Computed properties of Ga2TeSe4 (C2/m)

Ga2TeSe4 was built from Ga2Se5 (C2/m) by replacing 20% of the Se by Te in an ordered pattern.

Our DFT code relaxed the cell in r2SCAN+D3(BJ), with our DFT code's soft PAW datasets, plane waves to 500 eV, Gaussian smearing of 0.02 eV. A copy was also relaxed with the hybrid HSE06+D3(BJ) (our DFT code) and rVV10 (our DFT code).

Computing times, on virtual CPUs of a shared AMD EPYC server
Method | k-points | One run
r2SCAN+D3(BJ) (our DFT code) | 7×7×7 | 2.5 min on 1 CPU
rVV10 (our DFT code) | 7×7×7 | 95 s on 1 CPU
r2SCAN+D4 (our DFT code) | 7×7×7 | 92 s on 1 CPU
DD-RSH-CAM (our DFT code) | 4×4×4 | 80 s on 2 CPUs
HSE06+D3(BJ) (our DFT code) | 4×4×4 | 82 s on 2 CPUs
One run is the wall time to compute the 7-atom cell from scratch, at fixed geometry with those k-points, plus any analysis of its bands, orbitals and charges, which differs between methods. One run of DD-RSH-CAM (our DFT code) leaves out the run for its permittivity. Semilocal runs correct the energies, forces and stresses of HSE06+D3(BJ) (our DFT code) for a coarse k-mesh, and a single run's time leaves them out.

Spin-orbit coupling is left out of the properties listed below, though the crystal holds Te. HSE06+D3(BJ) (our DFT code): In tests on layered crystals, this functional made a layer's own lattice about 1% too small, and put the layers about 3% too close. The HSE06+D3(BJ) k-mesh is coarse, which can put its gap about 0.05 eV off.

The crystal is monoclinic (C2/m). Its primitive cell in POSCAR format:
Ga2TeSe4
1.0
0 -3.8846 0
-6.2209 1.9423 0.0893
-0.8408 1.9423 -7.6066
Ga Te Se
2 1 4
Direct
0.6218 0.8408 0.4028
0.3782 0.1592 0.5972
0 0 0
0.8208 0.2392 0.4024
0.1792 0.7608 0.5976
0.5863 0.3025 0.8702
0.4137 0.6975 0.1298

Ga has 4 Se at 2.35 to 2.48 Å; Te has 4 Se at 2.82 Å.

At 0 K, rVV10 finds no imaginary vibration at the zone centre.

Property | r2SCAN+D3(BJ) | HSE06+D3(BJ) | rVV10
Band gap (eV) | 1.27 | 1.67 | 0.77
Formation energy (eV/atom) | −0.498 | −0.493 | −0.388
Volume per atom (Å³) | 26.30 | 24.55 | 27.18
Bulk modulus (GPa) | 22 | 28 | 23
Harmonic-mean electron mass (m_e) | 0.382 | n/a | 0.183
Harmonic-mean hole mass (m_e) | 0.51 | 0.46 | 0.46

In r2SCAN+D3(BJ) the gap is indirect; the valence edge is mainly Te p and Se p; the conduction edge is mainly Ga s, Se p and Ga p. SCAN+rVV10 in the program VASP has no result, as its relaxation didn't settle in 14 steps.